Computed properties of CaSnO2 (P4mm)

This crystal was derived from PbSnO2 (P4mm; itself made from SnO by substitution) by replacing Pb by Ca.

How was it computed?
We optimised the atoms and lattice with plane-wave PBE+D3(BJ) in VASP, keeping the symmetry. We then ran the hybrid PBE0@PBE (GPAW) on the result. For comparison we relaxed it with the machine-learned potential SevenNet-l3i5+D3(BJ).

Computing times, on virtual CPUs of a shared server
Method | k-points | One run
PBE+D3(BJ) (VASP) | 8×8×7 | not given
PBE0@PBE (GPAW) | 5×5×4 | 2.6 min on 2 CPUs
SevenNet-l3i5+D3(BJ) | n/a | under 1 s on 1 CPU
One run is the wall time to compute the 4-atom cell from scratch, at fixed geometry with those k-points, plus any analysis of its bands, orbitals and charges, which differs between methods.

A machine-learned potential finds that this structure, once disturbed, distorts and gains at least 73 meV per atom.

Where are the atoms?
The crystal is tetragonal (P4mm). Its primitive cell in fractional coordinates:
a, b, c = 3.982, 3.982, 4.322 Å; α, β, γ = 90°, 90°, 90°
O 0.5 0 0.0094
O 0 0.5 0.0094
Sn 0 0 0.2246
Ca 0.5 0.5 0.7565

What is known of its stability?
At 0 K, PBE+D3(BJ) finds it unstable against strain, though local-orbital PBEsol+D3(BJ) in the program SIESTA finds no imaginary vibration at the zone centre.

What does the calculation predict?
Property | PBE+D3(BJ) | PBE0@PBE | SevenNet-l3i5+D3(BJ)
Band gap (eV) | 1.43 | 2.79 | n/a
Formation energy (eV/atom) | −2.059 | n/a | −2.022
Volume per atom (Å³) | 17.13 | n/a | 17.59
Mean static permittivity | 13.9 | n/a | n/a

In PBE+D3(BJ) the gap is indirect; the valence edge is mainly O p and Sn s; the conduction edge is mainly Sn p and O p. Local-orbital PBEsol+D3(BJ) in the program SIESTA disagrees on the volume per atom, giving 15.73 Å³.